Relaxed structures: SiO2

The amount of V in SiO2 was varied, by putting it in place of one Si atom (site 1 of 2) in cells of 72, 36 and 18 atoms. In each cell the atoms and the lattice relaxed.

V substituting for Si (site 1 of 2) in SiO2 (C2/c), 4.17% V, spin-polarized, relaxed in HSE06:
{"group": "C2", "cell": {"a": 17.875, "b": 10.01, "c": 14.042, "beta": 129.07}, "sites": [["O", "4c", 0.0207, 0.0176, 0.925], ["O", "4c", 0.0211, 0.1096, 0.2809], ["O", "4c", 0.0217, 0.2739, 0.4268], ["O", "4c", 0.0231, 0.8585, 0.7797], ["O", "4c", 0.0245, 0.3592, 0.7837], ["O", "4c", 0.0255, 0.521, 0.9321], ["O", "4c", 0.0285, 0.6077, 0.278], ["O", "4c", 0.038, 0.7596, 0.4348], ["O", "4c", 0.0907, 0.7128, 0.0953], ["O", "4c", 0.0916, 0.4607, 0.5978], ["O", "4c", 0.0923, 0.2029, 0.0948], ["O", "4c", 0.1006, 0.9596, 0.6081], ["O", "4c", 0.1561, 0.291, 0.4038], ["O", "4c", 0.1562, 0.5456, 0.9014], ["O", "4c", 0.1586, 0.0398, 0.9067], ["O", "4c", 0.1616, 0.794, 0.3953], ["O", "4c", 0.2186, 0.3924, 0.2127], ["O", "4c", 0.2231, 0.4828, 0.5698], ["O", "4c", 0.2256, 0.6439, 0.7193], ["O", "4c", 0.2271, 0.8936, 0.2183], ["O", "4c", 0.2273, 0.2313, 0.0713], ["O", "4c", 0.2278, 0.9733, 0.5713], ["O", "4c", 0.2289, 0.7258, 0.0761], ["O", "4c", 0.2329, 0.1428, 0.7176], ["Si", "2a", 0, 0.11, 0], ["Si", "2a", 0, 0.6171, 0], ["Si", "2b", 0, 0.3677, 0.5], ["Si", "4c", 0.0437, 0.2602, 0.3322], ["Si", "4c", 0.0454, 0.5095, 0.8355], ["Si", "4c", 0.0458, 0.0083, 0.8332], ["Si", "4c", 0.0514, 0.7571, 0.3313], ["Si", "4c", 0.2032, 0.2411, 0.1643], ["Si", "4c", 0.2032, 0.7427, 0.1671], ["Si", "4c", 0.2034, 0.4936, 0.667], ["Si", "4c", 0.2114, 0.9904, 0.6712], ["Si", "4c", 0.2473, 0.385, 0.5013], ["Si", "4c", 0.2498, 0.6356, 0.0001], ["V", "2b", 0, 0.8595, 0.5]]}

V substituting for Si (site 1 of 2) in SiO2 (C2/c), 4.17% V, spin-polarized, relaxed in PBEsol:
{"group": "C2", "cell": {"a": 17.677, "b": 9.87, "c": 13.905, "beta": 128.9}, "sites": [["O", "4c", 0.0275, 0.8491, 0.2856], ["O", "4c", 0.028, 0.7603, 0.9317], ["O", "4c", 0.0285, 0.5979, 0.7819], ["O", "4c", 0.0294, 0.0177, 0.4339], ["O", "4c", 0.0302, 0.0986, 0.7878], ["O", "4c", 0.0334, 0.265, 0.9394], ["O", "4c", 0.0338, 0.3468, 0.2818], ["O", "4c", 0.0461, 0.501, 0.4436], ["O", "4c", 0.0895, 0.4602, 0.1033], ["O", "4c", 0.0905, 0.2088, 0.6048], ["O", "4c", 0.0912, 0.9512, 0.102], ["O", "4c", 0.0985, 0.7072, 0.6147], ["O", "4c", 0.1575, 0.2975, 0.8942], ["O", "4c", 0.1579, 0.0435, 0.3967], ["O", "4c", 0.1597, 0.792, 0.8993], ["O", "4c", 0.1624, 0.5461, 0.3896], ["O", "4c", 0.2139, 0.1529, 0.2102], ["O", "4c", 0.2166, 0.2386, 0.5636], ["O", "4c", 0.2197, 0.7309, 0.5639], ["O", "4c", 0.2201, 0.988, 0.0647], ["O", "4c", 0.2201, 0.4046, 0.7152], ["O", "4c", 0.2208, 0.483, 0.0683], ["O", "4c", 0.2211, 0.6546, 0.2138], ["O", "4c", 0.2256, 0.9038, 0.7128], ["Si", "2a", 0, 0.363, 0], ["Si", "2a", 0, 0.8557, 0], ["Si", "2b", 0, 0.1139, 0.5], ["Si", "4c", 0.0463, 0.0046, 0.3325], ["Si", "4c", 0.0477, 0.7522, 0.8326], ["Si", "4c", 0.0478, 0.2537, 0.8357], ["Si", "4c", 0.0533, 0.5006, 0.3323], ["Si", "4c", 0.2011, 0.4987, 0.167], ["Si", "4c", 0.2011, 0.9973, 0.1647], ["Si", "4c", 0.2015, 0.2496, 0.6669], ["Si", "4c", 0.2081, 0.7469, 0.6701], ["Si", "4c", 0.2479, 0.1393, 0.5012], ["Si", "4c", 0.2498, 0.3898, 0.9999], ["V", "2b", 0, 0.6039, 0.5]]}

V substituting for Si (site 1 of 2) in SiO2 (C2/c), 4.17% V, spin-polarized, relaxed in r2SCAN:
{"group": "C2", "cell": {"a": 17.54, "b": 9.735, "c": 13.83, "beta": 128.95}, "sites": [["O", "4c", 0.029, 0.7586, 0.9325], ["O", "4c", 0.0294, 0.8429, 0.2875], ["O", "4c", 0.03, 0.5917, 0.784], ["O", "4c", 0.0301, 0.0156, 0.4344], ["O", "4c", 0.0319, 0.0925, 0.7894], ["O", "4c", 0.0345, 0.2626, 0.9404], ["O", "4c", 0.0358, 0.3406, 0.2829], ["O", "4c", 0.0468, 0.4977, 0.4434], ["O", "4c", 0.0895, 0.4594, 0.1044], ["O", "4c", 0.0907, 0.2083, 0.6055], ["O", "4c", 0.0913, 0.9509, 0.1029], ["O", "4c", 0.0989, 0.7071, 0.6165], ["O", "4c", 0.1573, 0.298, 0.8933], ["O", "4c", 0.1579, 0.0442, 0.396], ["O", "4c", 0.1597, 0.7926, 0.8984], ["O", "4c", 0.1623, 0.5467, 0.3886], ["O", "4c", 0.212, 0.159, 0.2086], ["O", "4c", 0.2161, 0.2411, 0.5632], ["O", "4c", 0.2185, 0.4108, 0.7137], ["O", "4c", 0.2187, 0.7329, 0.5632], ["O", "4c", 0.2193, 0.6607, 0.2121], ["O", "4c", 0.2193, 0.9903, 0.0641], ["O", "4c", 0.2198, 0.4851, 0.0676], ["O", "4c", 0.2238, 0.9099, 0.7111], ["Si", "2a", 0, 0.3611, 0], ["Si", "2a", 0, 0.8545, 0], ["Si", "2b", 0, 0.1124, 0.5], ["Si", "4c", 0.0468, 0.0005, 0.3328], ["Si", "4c", 0.0481, 0.7482, 0.8328], ["Si", "4c", 0.0482, 0.2494, 0.8361], ["Si", "4c", 0.0539, 0.4963, 0.332], ["Si", "4c", 0.2005, 0.5029, 0.1668], ["Si", "4c", 0.2006, 0.0015, 0.1643], ["Si", "4c", 0.2011, 0.2538, 0.6668], ["Si", "4c", 0.2077, 0.7511, 0.67], ["Si", "4c", 0.248, 0.1409, 0.5013], ["Si", "4c", 0.2497, 0.3914, 0.9998], ["V", "2b", 0, 0.6019, 0.5]]}

V substituting for Si (site 1 of 2) in SiO2 (C2/c), 8.33% V, spin-polarized, relaxed in HSE06:
36
Lattice="7.0618 2.5123 -0.0372 1.3992 2.497 6.9579 -0.0125 -10.0138 0.0118" pbc="T T T"
O 5.251 1.807 0.323
O 5.401 -3.444 0.44
Si 1.569 -8.831 1.066
Si 1.364 -3.861 1.104
O 7.038 -6.291 1.308
O 6.839 -1.443 1.329
O 2.153 -7.364 1.366
O 1.842 -2.36 1.433
Si 5.617 -2.433 1.677
V 5.656 -7.273 1.768
O 4.299 -1.548 1.925
O 2.308 0.131 2.041
O 2.128 -4.86 2.118
O 4.344 -6.236 2.32
Si 2.753 -1.386 2.343
Si 2.732 -6.311 2.445
O 5.943 -3.289 2.998
O 5.968 1.619 3.083
O 2.558 -1.682 3.918
O 2.368 -6.737 3.956
Si 5.693 -3.669 4.541
Si 5.659 1.316 4.635
O 6.186 -5.19 4.751
O 4.126 -3.538 4.92
O 4.068 1.439 4.884
O 6.126 -0.187 4.964
Si 2.832 -2.615 5.21
Si 2.794 2.368 5.216
O 1.539 -3.543 5.482
O 6.578 -2.709 5.496
O 1.526 1.437 5.576
O 6.493 2.344 5.563
Si 7.04 -1.202 5.825
Si 6.989 3.862 5.773
O 3.192 -6.7 6.471
O 3.102 -1.705 6.52

V substituting for Si (site 1 of 2) in SiO2 (C2/c), 8.33% V, spin-polarized, relaxed in PBEsol:
36
Lattice="6.976 2.4747 -0.0238 1.3938 2.4632 6.8982 -0.0125 -9.8637 0.0064" pbc="T T T"
O 5.084 1.744 0.357
O 5.178 -3.356 0.468
Si 1.56 -8.621 1.014
O 6.912 -6.111 1.14
Si 1.381 -3.738 1.068
O 6.754 -1.374 1.243
O 2.119 -7.125 1.284
O 1.829 -2.206 1.332
V 5.601 -7.135 1.735
Si 5.543 -2.351 1.688
O 4.268 -1.429 2.054
O 2.244 0.252 2.109
O 2.133 -4.658 2.178
Si 2.697 -6.148 2.449
O 4.326 -6.099 2.395
Si 2.686 -1.287 2.364
O 5.989 -3.233 2.972
O 6.047 1.609 3.028
O 2.259 -6.639 3.931
O 2.389 -1.667 3.913
Si 5.648 -3.683 4.489
Si 5.633 1.228 4.549
O 6.124 -5.225 4.665
O 4.026 1.366 4.729
O 4.055 -3.552 4.778
O 6.052 -0.311 4.822
Si 2.793 -2.612 5.173
Si 2.783 2.308 5.168
O 1.535 -3.559 5.561
O 6.489 -2.785 5.554
O 1.543 1.367 5.623
O 6.447 2.183 5.584
Si 6.923 -1.249 5.824
Si 6.906 3.727 5.768
O 3.29 -6.609 6.392
O 3.186 -1.687 6.452

V substituting for Si (site 1 of 2) in SiO2 (C2/c), 8.33% V, spin-polarized, relaxed in r2SCAN:
36
Lattice="6.9385 2.4447 -0.0183 1.3926 2.4301 6.8396 -0.0154 -9.7354 0.0085" pbc="T T T"
O 5.04 1.719 0.353
O 5.13 -3.297 0.465
Si 1.557 -8.47 0.998
O 6.879 -5.995 1.116
Si 1.37 -3.651 1.061
O 6.714 -1.332 1.229
O 2.108 -6.976 1.252
O 1.816 -2.123 1.306
V 5.572 -7.02 1.723
Si 5.509 -2.303 1.68
O 4.243 -1.389 2.061
O 2.234 0.304 2.115
O 2.113 -4.543 2.191
Si 2.677 -6.03 2.439
O 4.297 -5.983 2.388
Si 2.667 -1.232 2.358
O 5.966 -3.186 2.951
O 6.043 1.593 3.008
O 2.241 -6.563 3.899
O 2.364 -1.649 3.888
Si 5.622 -3.673 4.449
Si 5.612 1.172 4.505
O 6.096 -5.21 4.61
O 4.036 -3.526 4.731
O 4.012 1.324 4.674
O 6.025 -0.364 4.755
Si 2.781 -2.593 5.136
Si 2.775 2.258 5.124
O 1.531 -3.535 5.533
O 6.459 -2.803 5.533
O 1.541 1.325 5.587
O 6.42 2.098 5.562
Si 6.874 3.639 5.728
Si 6.887 -1.27 5.785
O 3.291 -6.535 6.34
O 3.182 -1.671 6.406

V substituting for Si (site 1 of 2) in SiO2 (C2/c), 16.7% V, spin-polarized, relaxed in HSE06:
18
Lattice="0 -5.0145 0 -7.1314 -2.5073 0.0785 -1.3669 2.5073 -7.0238" pbc="T T T"
O -3.068 1.737 -6.639
Si -7.002 -3.883 -5.894
O -1.465 -1.2 -5.748
O -6.279 -2.489 -5.564
V -2.808 -2.228 -5.248
O -6.468 -4.996 -4.854
O -4.151 -1.2 -4.748
Si -5.745 -1.375 -4.524
O -2.548 -3.278 -3.858
O -6.024 -1.776 -2.987
Si -2.809 -3.686 -2.323
O -2.273 -0.178 -2.112
O -4.394 -3.615 -1.995
Si -5.69 -2.695 -1.697
O -6.986 -3.615 -1.399
O -1.976 -2.685 -1.36
Si -1.441 -1.179 -1.149
O -5.356 -1.776 -0.407

V substituting for Si (site 1 of 2) in SiO2 (C2/c), 16.7% V, spin-polarized, relaxed in PBEsol:
18
Lattice="0 -4.93 0 -7.0141 -2.465 0.0665 -1.3552 2.465 -6.9395" pbc="T T T"
O -3.189 -3.26 -6.529
Si -6.873 -3.712 -5.868
O -1.482 -1.149 -5.819
O -6.244 -2.247 -5.594
V -2.77 -2.188 -5.188
O -6.31 -4.712 -4.716
O -4.058 -1.149 -4.557
Si -5.681 -1.247 -4.441
O -2.35 -3.26 -3.847
O -6.063 -1.734 -2.941
Si -2.738 -3.723 -2.344
O -2.262 -0.332 -2.157
O -4.343 -3.602 -2.104
Si -5.599 -2.662 -1.685
O -6.856 -3.602 -1.266
O -1.922 -2.797 -1.279
Si -1.447 -1.258 -1.093
O -5.136 -1.734 -0.429

V substituting for Si (site 1 of 2) in SiO2 (C2/c), 16.7% V, spin-polarized, relaxed in r2SCAN:
18
Lattice="0 -4.8701 0 -6.9782 -2.4351 0.0561 -1.3581 2.4351 -6.8863" pbc="T T T"
O -3.209 -3.22 -6.485
Si -6.839 -3.633 -5.841
O -1.477 -1.106 -5.794
O -6.219 -2.17 -5.578
V -2.763 -2.143 -5.151
O -6.285 -4.605 -4.667
O -4.049 -1.106 -4.508
Si -5.666 -1.198 -4.405
O -2.317 -3.22 -3.816
O -6.051 -1.721 -2.925
Si -2.724 -3.714 -2.336
O -2.251 -0.378 -2.163
O -4.324 -3.578 -2.112
Si -5.573 -2.647 -1.679
O -1.917 -2.813 -1.252
O -6.822 -3.578 -1.247
Si -1.444 -1.279 -1.08
O -5.096 -1.721 -0.434
